Monoclinic LiTl2VF6 from first principles

The starting structure is that of NaMoTl2F6 (Fm-3m), with Mo replaced by V, and Na replaced by Li.

Method
VASP relaxed the atoms and the lattice in PBE+U, with PBE PAW potentials (Li_sv, F, V_pv, Tl_d), a 520 eV cutoff, Gaussian smearing of 0.05 eV, U = 3.25 eV on V d and 4×4×4 k-points along the computed cell's own vectors. r2SCAN was run once at that geometry, with no U, from the same starting spins. The spins are collinear and spin–orbit coupling is left out, so no moment has an orbital part. An atom's moment is the part within a sphere round it, so the atoms' moments needn't add up to the cell's. In a test, such moments on V to Ni lay typically 0.2 to 0.4 μB from measured ordered moments. In a test, a search of spin orders like the one below ended with antiparallel spins for three in four known antiferromagnets, and with parallel ones for seven in eight ferromagnets.

Computing times, on virtual CPUs of a shared Intel Xeon server
Method | k-points | Work | Runs | Total CPU time
PBE+U (VASP) | 4×4×4 | 1 cell of 20 atoms, relaxed | 34 | 44 h
r2SCAN (VASP) | 4×4×4 | 1 cell of 20 atoms, fixed geometry | 1 | 4.6 h
A total includes any relaxation, mostly from another method's geometry, and further runs for band edges, spin states, other properties or references, whose cells and meshes can differ.

The PBE+U formation energy is against the pure elements, each relaxed by the same method but with no U on V. It includes the fitted corrections of Wang et al. (2021) that the Materials Project uses: −0.462 eV for each F and −1.700 eV for each V. In a test on known compounds, such values lay typically 0.05 eV per atom from measured enthalpies, and over 0.18 in one case of ten. It doesn't show whether the crystal is stable against other compounds.

Results
Net spin moment of the 20-atom cell: PBE+U gives 0.00 μB, r2SCAN gives 0.00 μB
Formation energy: PBE+U gives −2.769 eV/atom
Volume: PBE+U gives 15.48 Å³ per atom

In PBE+U the state given has antiparallel spins that cancel, and a gap at the computed k-points. Its spins started with sizes of 3 μB on V. The cell was doubled to hold this order. The crystal was first relaxed from a start with parallel spins, and two other patterns of signs were then tried at that geometry. The lower lay 169 meV per atom of V below the first state, so it was relaxed in its turn and was taken further. The first had parallel spins, with a net moment of 4.00 μB for this cell. An order that wasn't tried may lie lower. While the symmetry was kept, the lowest of these states had partly filled d levels and no gap. So it was relaxed again with no symmetry, which lets the d orbitals fill otherwise. That lowered it by 68 meV per atom, and gave the structure and values here. The orders weren't compared again. Any distortions of under 0.02 Å were then averaged out. The crystal started in the space group Fm-3m and ended in C2/c. That change may belong to this one state at 0 K, and need not be seen in a sample.

Structure
The crystal is monoclinic (C2/c). Its 20-atom cell in extended XYZ format, in Å:
20
Lattice="-3.8796 4.468 0.1001 0 -4.5681 -4.5681 -3.8818 -8.8355 4.2674" pbc="T T T"
Li -3.88 -9.394 -0.658
Li -3.879 0.441 0.441
F -3.855 -6.427 -0.161
F -3.907 -4.547 1.939
F -3.904 -8.897 2.308
F -5.774 -8.986 -0.246
F -3.852 -11.365 -0.379
F -5.865 -4.513 -0.15
F -3.906 2.412 0.162
F -3.854 -0.056 -2.526
F -3.851 -4.406 -2.156
F -1.894 -4.44 -0.067
F -3.903 -2.526 -0.056
F -1.984 0.033 0.029
V -7.76 -4.376 4.359
V -3.879 -4.476 -0.109
Tl -5.788 -2.323 2.07
Tl -5.851 -6.766 1.945
Tl -1.908 -2.187 -2.162
Tl -1.97 -6.63 -2.287

Spin moments in μB, in the same order of atoms:
PBE+U: 0.00 0.00 0.00 −0.01 0.00 0.00 0.01 0.00 0.01 0.00 −0.01 0.00 0.00 0.00 1.90 −1.90 0.00 0.00 0.00 0.00
r2SCAN: 0.00 0.00 0.00 −0.02 0.00 0.00 0.02 0.00 0.02 0.00 −0.02 0.00 0.00 0.00 1.86 −1.86 0.00 0.00 0.00 0.00